Relaxed structures: Sc6Te3SeS2

Films of Sc6Te3SeS2 with (010) faces were cut to different thicknesses. Each has the bulk's composition, and bare surfaces. Indices refer to the conventional cell of the ordered crystal (C2/m). On the hexagonal axes of the simpler crystal in which S and Se aren't told apart, (010) is of the type {11-20}. The in-plane lattice was held at the bulk's, and all atoms relaxed.

Sc6Te3SeS2 (C2/m), relaxed in PBEsol:
{"group": "C2/m", "cell": {"a": 6.682, "b": 11.583, "c": 6.865, "beta": 108.9}, "sites": [["S", "4h", 0, 0.1675, 0.5], ["Sc", "4i", 0.2158, 0, 0.6992], ["Sc", "8j", 0.2432, 0.325, 0.7038], ["Se", "2d", 0, 0.5, 0.5], ["Te", "2a", 0, 0, 0], ["Te", "4g", 0, 0.3385, 0]]}

The (010) surface of Sc6Te3SeS2 (C2/m), 5.8 Å film, relaxed in r2SCAN:
12
Lattice="6.93 -0.015 0 -2.1993 6.4206 0 0 0 17.055" pbc="T T F"
Te 0 0 6.307
S 2.365 3.203 6.673
Sc 4.384 1.579 6.775
Sc 0.347 4.826 6.775
Se 3.465 -0.008 8.528
Sc 1.356 1.607 8.528
Te -1.1 3.21 8.528
Sc 3.375 4.798 8.528
Sc 4.384 1.579 10.28
Sc 0.347 4.826 10.28
S 2.365 3.203 10.383
Te 0 0 10.748

The (010) surface of Sc6Te3SeS2 (C2/m), 5.8 Å film, relaxed in PBEsol:
12
Lattice="6.8655 0.0002 0 -2.1649 6.3217 0 0 0 17.055" pbc="T T F"
Te 0 0 6.337
S 2.35 3.161 6.677
Sc 4.353 1.574 6.791
Sc 0.347 4.748 6.791
Se 3.433 0 8.528
Sc 1.346 1.597 8.528
Te -1.082 3.161 8.528
Sc 3.354 4.725 8.528
Sc 4.353 1.574 10.264
Sc 0.347 4.748 10.264
S 2.35 3.161 10.378
Te 0 0 10.718

The (010) surface of Sc6Te3SeS2 (C2/m), 11.6 Å film, relaxed in r2SCAN:
24
Lattice="6.93 -0.015 0 -2.1993 6.4206 0 0 0 22.847" pbc="T T F"
Te 0 0 6.237
S 2.365 3.203 6.55
Sc 4.372 1.502 6.749
Sc 0.358 4.904 6.749
Sc 1.403 1.652 8.361
Sc 3.328 4.753 8.361
Te -1.1 3.21 8.493
Se 3.465 -0.008 8.604
Te 0 0 10.401
S 2.365 3.203 10.396
Sc 4.355 1.541 10.493
Sc 0.376 4.864 10.493
Sc 1.476 1.654 12.354
Te -1.1 3.21 12.446
Sc 3.255 4.752 12.354
S 3.465 -0.008 12.451
Se 2.365 3.203 14.243
Te 0 0 14.354
Sc 4.427 1.543 14.486
Sc 0.303 4.863 14.486
Sc 1.458 1.694 16.098
Sc 3.273 4.712 16.098
S 3.465 -0.008 16.297
Te -1.1 3.21 16.61

The (010) surface of Sc6Te3SeS2 (C2/m), 11.6 Å film, relaxed in PBEsol:
24
Lattice="6.8655 0.0002 0 -2.1649 6.3217 0 0 0 22.847" pbc="T T F"
Te 0 0 6.338
S 2.35 3.161 6.59
Sc 4.353 1.538 6.827
Sc 0.347 4.784 6.827
Sc 1.401 1.666 8.436
Sc 3.3 4.656 8.436
Se 3.433 0 8.623
Te -1.082 3.161 8.593
Te 0 0 10.411
S 2.35 3.161 10.409
Sc 4.309 1.518 10.526
Sc 0.391 4.804 10.526
Sc 1.474 1.644 12.321
Sc 3.227 4.678 12.321
S 3.433 0 12.438
Te -1.082 3.161 12.436
Se 2.35 3.161 14.224
Te 0 0 14.254
Sc 4.382 1.495 14.411
Sc 0.318 4.827 14.411
Sc 1.43 1.623 16.02
Sc 3.271 4.699 16.02
S 3.433 0 16.257
Te -1.082 3.161 16.509

The (010) surface of Sc6Te3SeS2 (C2/m), 17.4 Å film, relaxed in r2SCAN:
36
Lattice="6.93 -0.015 0 -2.1993 6.4206 0 0 0 28.639" pbc="T T F"
Te 0 0 6.197
S 2.365 3.203 6.507
Sc 4.365 1.481 6.683
Sc 0.365 4.924 6.683
Sc 1.398 1.668 8.328
Sc 3.332 4.737 8.328
Te -1.1 3.21 8.428
Se 3.465 -0.008 8.569
Te 0 0 10.372
S 2.365 3.203 10.354
Sc 4.346 1.556 10.477
Sc 0.385 4.85 10.477
S 3.465 -0.008 12.343
Sc 1.499 1.658 12.309
Sc 3.231 4.748 12.309
Te -1.1 3.21 12.412
Te 0 0 14.319
Sc 4.365 1.39 14.319
Se 2.365 3.203 14.319
Sc 0.366 5.015 14.319
Te -1.1 3.21 16.227
S 3.465 -0.008 16.296
Sc 1.499 1.658 16.33
Sc 3.231 4.748 16.33
Sc 4.346 1.556 18.162
Sc 0.385 4.85 18.162
Te 0 0 18.267
S 2.365 3.203 18.285
Se 3.465 -0.008 20.07
Te -1.1 3.21 20.211
Sc 1.398 1.668 20.311
Sc 3.332 4.737 20.311
Sc 4.365 1.481 21.956
Sc 0.365 4.924 21.956
S 2.365 3.203 22.132
Te 0 0 22.442

The (010) surface of Sc6Te3SeS2 (C2/m), 17.4 Å film, relaxed in PBEsol:
36
Lattice="6.8655 0.0002 0 -2.1649 6.3217 0 0 0 28.639" pbc="T T F"
Te 0 0 6.344
S 2.35 3.161 6.589
Sc 4.347 1.53 6.816
Sc 0.354 4.792 6.816
Sc 1.402 1.677 8.445
Sc 3.299 4.645 8.445
Se 3.433 0 8.628
Te -1.082 3.161 8.58
Te 0 0 10.429
S 2.35 3.161 10.419
Sc 4.306 1.531 10.539
Sc 0.395 4.791 10.539
Sc 1.487 1.639 12.327
Sc 3.214 4.682 12.327
S 3.433 0 12.379
Te -1.082 3.161 12.446
Te 0 0 14.319
Sc 4.328 1.386 14.319
Se 2.35 3.161 14.319
Sc 0.372 4.935 14.319
Te -1.082 3.161 16.193
S 3.433 0 16.26
Sc 1.487 1.639 16.312
Sc 3.214 4.682 16.312
Sc 4.306 1.531 18.1
Sc 0.395 4.791 18.1
Te 0 0 18.21
S 2.35 3.161 18.22
Se 3.433 0 20.011
Te -1.082 3.161 20.059
Sc 1.402 1.677 20.194
Sc 3.299 4.645 20.194
Sc 4.347 1.53 21.823
Sc 0.354 4.792 21.823
S 2.35 3.161 22.05
Te 0 0 22.295
